TlMnHfF7 (Cmcm)

The starting structure is that of TlCdHfF7 (Cmcm), with Cd replaced by Mn.

Method
VASP relaxed the atoms and the lattice in PBE+U, with PBE PAW potentials (F, Mn_pv, Hf_pv, Tl_d), a 520 eV cutoff, Gaussian smearing of 0.05 eV, U = 3.9 eV on Mn d and 4×4×3 k-points along the computed cell's own vectors. r2SCAN was run once at that geometry, with no U, from the same starting spins. The spins are collinear and spin–orbit coupling is left out, so no moment has an orbital part. An atom's moment is the part within a sphere round it, so the atoms' moments needn't add up to the cell's. In a test, such moments on V to Ni lay typically 0.2 to 0.4 μB from measured ordered moments. In a test, a search of spin orders like the one below ended with antiparallel spins for three in four known antiferromagnets, and with parallel ones for seven in eight ferromagnets.

Computing times, on virtual CPUs of a shared server
Method | k-points | Work | Runs | Total CPU time
PBE+U (VASP) | 4×4×3 | 1 cell of 20 atoms, relaxed | 3 | 77 min
r2SCAN (VASP) | 4×4×3 | 1 cell of 20 atoms, fixed geometry | 1 | 63 min
A total includes any relaxation, mostly from another method's geometry, and further runs for band edges, spin states, other properties or references, whose cells and meshes can differ.

The PBE+U formation energy is against the pure elements, each relaxed by the same method but with no U on Mn. It includes the fitted corrections of Wang et al. (2021) that the Materials Project uses: −0.462 eV for each F and −1.668 eV for each Mn. In a test on known compounds, such values lay typically 0.05 eV per atom from measured enthalpies, and over 0.18 in one case of ten. It doesn't show whether the crystal is stable against other compounds.

Structure
The crystal is orthorhombic (Cmcm). Its 20-atom cell in fractional coordinates:
a, b, c = 6.512, 6.512, 8.355 Å; α, β, γ = 90°, 90°, 117.67°
F 0.9409 0.6575 0.75
F 0.0591 0.3425 0.25
F 0.3425 0.0591 0.75
F 0.6575 0.9409 0.25
F 0.5065 0.4935 0.75
F 0.4935 0.5065 0.25
F 0.6964 0.3036 0.5085
F 0.3036 0.6964 0.4915
F 0.3036 0.6964 0.0085
F 0.6964 0.3036 0.9915
F 0.0255 0.3363 0.75
F 0.9745 0.6637 0.25
F 0.6637 0.9745 0.75
F 0.3363 0.0255 0.25
Mn 0.3097 0.6903 0.75
Mn 0.6903 0.3097 0.25
Hf 0.6897 0.3103 0.75
Hf 0.3103 0.6897 0.25
Tl 0 0 0.5
Tl 0 0 0

Spin moments in μB, in the same order of atoms:
PBE+U: 0.01 0.01 0.01 0.01 0.02 0.02 0.02 0.02 0.02 0.02 0.01 0.01 0.01 0.01 4.70 4.70 0.02 0.02 0.00 0.00
r2SCAN: 0.02 0.02 0.02 0.02 0.02 0.02 0.02 0.02 0.02 0.02 0.02 0.02 0.02 0.02 4.65 4.65 0.02 0.02 0.00 0.00

Results
Net spin moment of the 20-atom cell: PBE+U gives 10.00 μB, r2SCAN gives 10.00 μB
Formation energy: PBE+U gives −3.440 eV/atom
Volume: PBE+U gives 15.69 Å³ per atom

In PBE+U the state given has parallel spins, and a gap at the computed k-points. Its spins started with sizes of 5 μB on Mn. The crystal was first relaxed from a start with parallel spins, and one other pattern of signs was then tried at that geometry. The first state is the one given. The other had antiparallel spins that cancel, and lay within 1 meV per atom of Mn of it, above or below. So small a difference leaves the true order open. The relaxation kept the symmetry of the atoms and their starting spins. Any distortions of under 0.02 Å were then averaged out.